Relaxed structures: LiIr

In LiIr, every Li atom was replaced by Cu or Ru. Each began in the structure of LiIr, and the atoms and the lattice relaxed within its symmetry.

LiIr (P-6m2), relaxed in LDA (GPAW):
{"group": "P-6m2", "cell": {"a": 2.618, "c": 4.333}, "sites": [["Ir", "1c", "1/3", "2/3", 0], ["Li", "1f", "2/3", "1/3", 0.5]]}

LiIr (P-6m2), relaxed in vdW-DF-cx (SIESTA):
{"group": "P-6m2", "cell": {"a": 2.649, "c": 4.362}, "sites": [["Ir", "1c", "1/3", "2/3", 0], ["Li", "1f", "2/3", "1/3", 0.5]]}

CuIr (P-6m2), relaxed in LDA (GPAW):
{"group": "P-6m2", "cell": {"a": 2.633, "c": 4.232}, "sites": [["Cu", "1f", "2/3", "1/3", 0.5], ["Ir", "1c", "1/3", "2/3", 0]]}

CuIr (P-6m2), relaxed in vdW-DF-cx (SIESTA):
{"group": "P-6m2", "cell": {"a": 2.658, "c": 4.306}, "sites": [["Cu", "1f", "2/3", "1/3", 0.5], ["Ir", "1c", "1/3", "2/3", 0]]}

RuIr (P-6m2), relaxed in vdW-DF-cx (SIESTA):
{"group": "P-6m2", "cell": {"a": 2.717, "c": 4.319}, "sites": [["Ir", "1c", "1/3", "2/3", 0], ["Ru", "1f", "2/3", "1/3", 0.5]]}

RuIr (P-6m2), held on the lattice of LiIr, relaxed in LDA (GPAW):
{"group": "P-6m2", "cell": {"a": 2.618, "c": 4.333}, "sites": [["Ir", "1c", "1/3", "2/3", 0], ["Ru", "1f", "2/3", "1/3", 0.5]]}

RuIr (P-6m2), held on the lattice of LiIr, relaxed in vdW-DF-cx (SIESTA):
{"group": "P-6m2", "cell": {"a": 2.649, "c": 4.362}, "sites": [["Ir", "1c", "1/3", "2/3", 0], ["Ru", "1f", "2/3", "1/3", 0.5]]}
